Relaxed structures: Cu

The outermost plane of Cu on both faces of a (0001) film of Cu was replaced by Co, Ni or Ag. The film has 7 atoms in its cell. They relaxed, at the in-plane lattice that an earlier step gave it.

A (0001) film of Cu, about 14 Å thick, relaxed in PBEsol (Quantum ESPRESSO):
7
Lattice="2.5245 0 0 -1.2622 2.1862 0 0 0 25.3871" pbc="T T F"
Cu 0 1.457 6.548
Cu 0 0 8.585
Cu 1.262 0.729 10.636
Cu 0 0 12.694
Cu 0 1.457 14.751
Cu 0 0 16.802
Cu 1.262 0.729 18.839

A (0001) film of Cu, about 14 Å thick, with Co for the outermost Cu, spin-polarized, relaxed in PBEsol (Quantum ESPRESSO):
7
Lattice="2.5245 0 0 -1.2622 2.1862 0 0 0 25.305" pbc="T T F"
Co 0 1.457 6.507
Cu 0 0 8.528
Cu 1.262 0.729 10.595
Cu 0 0 12.653
Cu 0 1.457 14.71
Cu 0 0 16.777
Co 1.262 0.729 18.798

A (0001) film of Cu, about 14 Å thick, with Ag for the outermost Cu, relaxed in PBEsol (Quantum ESPRESSO):
7
Lattice="2.5245 0 0 -1.2622 2.1862 0 0 0 25.305" pbc="T T F"
Ag 0 1.457 6.211
Cu 0 0 8.554
Cu 1.262 0.729 10.598
Cu 0 0 12.653
Cu 0 1.457 14.707
Cu 0 0 16.751
Ag 1.262 0.729 19.094
